Relaxed structures: LuNiSb

In LuNiSb, every Lu atom was replaced by Sc or Gd. Each began in the structure of LuNiSb, and the atoms and the lattice relaxed within its symmetry.

LuNiSb (F-43m), relaxed in PBE (VASP):
{"group": "F-43m", "cell": {"a": 6.279}, "sites": [["Lu", "4b", 0, 0, 0.5], ["Ni", "4c", 0.25, 0.25, 0.25], ["Sb", "4a", 0, 0, 0]]}

ScNiSb (F-43m), relaxed in PBE (VASP):
{"group": "F-43m", "cell": {"a": 6.12}, "sites": [["Ni", "4c", 0.25, 0.25, 0.25], ["Sb", "4a", 0, 0, 0], ["Sc", "4b", 0, 0, 0.5]]}

GdNiSb (F-43m), spin-polarized, relaxed in PBE (VASP):
{"group": "F-43m", "cell": {"a": 6.409}, "sites": [["Gd", "4b", 0, 0, 0.5], ["Ni", "4c", 0.25, 0.25, 0.25], ["Sb", "4a", 0, 0, 0]]}

ScNiSb (F-43m), held on the lattice of LuNiSb, spin-polarized, relaxed in PBE (VASP):
{"group": "F-43m", "cell": {"a": 6.279}, "sites": [["Ni", "4c", 0.25, 0.25, 0.25], ["Sb", "4a", 0, 0, 0], ["Sc", "4b", 0, 0, 0.5]]}
